Computed properties of CdZnSi2O6 (P3m1)

The starting structure is that of InGaO3 (P6_3/mmc), with Ga replaced by equal parts of Zn and Si and In replaced by equal parts of Cd and Si in one ordered arrangement.

How was it computed?
Structure relaxed by r2SCAN in the program VASP. Also run on that structure: the hybrid HSE06 (VASP). Relaxed separately: PBEsol (VASP).

Computing times, on virtual CPUs of a shared Intel Xeon server
Method | k-points | One run
r2SCAN (VASP) | 11×11×3 | 3.5 min on 2 CPUs
PBEsol (VASP) | 11×11×3 | 97 s on 1 CPU
OFR2 (VASP) | 11×11×3 | 80 s on 2 CPUs
mBJ (VASP) | 11×11×3 | 3.3 min on 1 CPU
B3LYP (VASP) | 6×6×2 | 6.3 min on 12 CPUs
HSE06 (VASP) | 12×12×4 | 52 min on 16 CPUs
RPA@r2SCAN (VASP) | n/a | 67 min on 16 CPUs
One run is the wall time to compute the 10-atom cell from scratch, at fixed geometry with those k-points, plus any analysis of its bands, orbitals and charges, which differs between methods. HSE06 (VASP) takes its exact exchange from every second k-point along each axis. The RPA's time for a cell covers about twenty starts of its program, on the primitive cell and several k-meshes, which count as one run.

A machine-learned potential finds that this structure, once disturbed, distorts and gains at least 335 meV per atom. Optical values are for the mean permittivity over polarisations, from direct transitions, broadened by 0.1 eV or more, and lack excitons, local fields and phonons. They have a k-mesh of their own (16×16×4), which can leave them a few per cent off. For HSE06 they come from the transitions of r2SCAN, all moved by the difference between the direct gaps, which can jump by a few tenths of an eV where that gap changes its k-point or its bands. The onset of absorption is not the band gap. In tests on known crystals, it was typically 23% too low in PBEsol and 8% too low in r2SCAN, but 9% too high with the hybrid HSE06. In tests on transparent crystals, the index at 589 nm was typically 11% too high in PBEsol and 6% too high in r2SCAN, and 3 or 4% off with the hybrid HSE06.

Where are the atoms?
The crystal is trigonal (P3m1). Its primitive cell in extended XYZ format, in Å:
10
Lattice="3.1604 0 0 -1.5802 2.737 0 0 0 11.8622" pbc="T T T"
O 1.58 0.912 4.344
O 0 0 11.411
O 0 0 7.054
O 1.58 0.912 0.993
O 0 1.825 2.635
O 0 1.825 9.816
Si 1.58 0.912 2.734
Si 0 1.825 11.559
Zn 0 0 8.879
Cd 0 1.825 5.818

What does the calculation predict?
Property | r2SCAN | HSE06 | PBEsol
Band gap (eV) | 0.74 | 1.67 | 0.17
Formation energy (eV/atom) | −1.802 | n/a | −1.709
Volume per atom (Å³) | 10.26 | n/a | 10.29
Onset of strong absorption (10 per μm), in eV | 3.41 | 4.21 | 2.76
Reflectance at 589 nm (%) | 12.7 | 10.9 | 15.8
Refractive index at 589 nm | 2.10 | 1.98 | 2.31

In r2SCAN the gap is direct; the valence edge is mainly O p; the conduction edge is mainly O s and Si s.

What is known of its stability?
At 0 K, the machine-learned potential MACE-MPA-0 finds it unstable against strain. The RPA's numerical error is about 5 meV per atom in a crystal with a clear gap and 15 in one without, or at times three times that, so it doesn't resolve smaller differences. In RPA@r2SCAN (VASP), at the r2SCAN geometry, this crystal's formation energy from the elements is −1.830 eV/atom.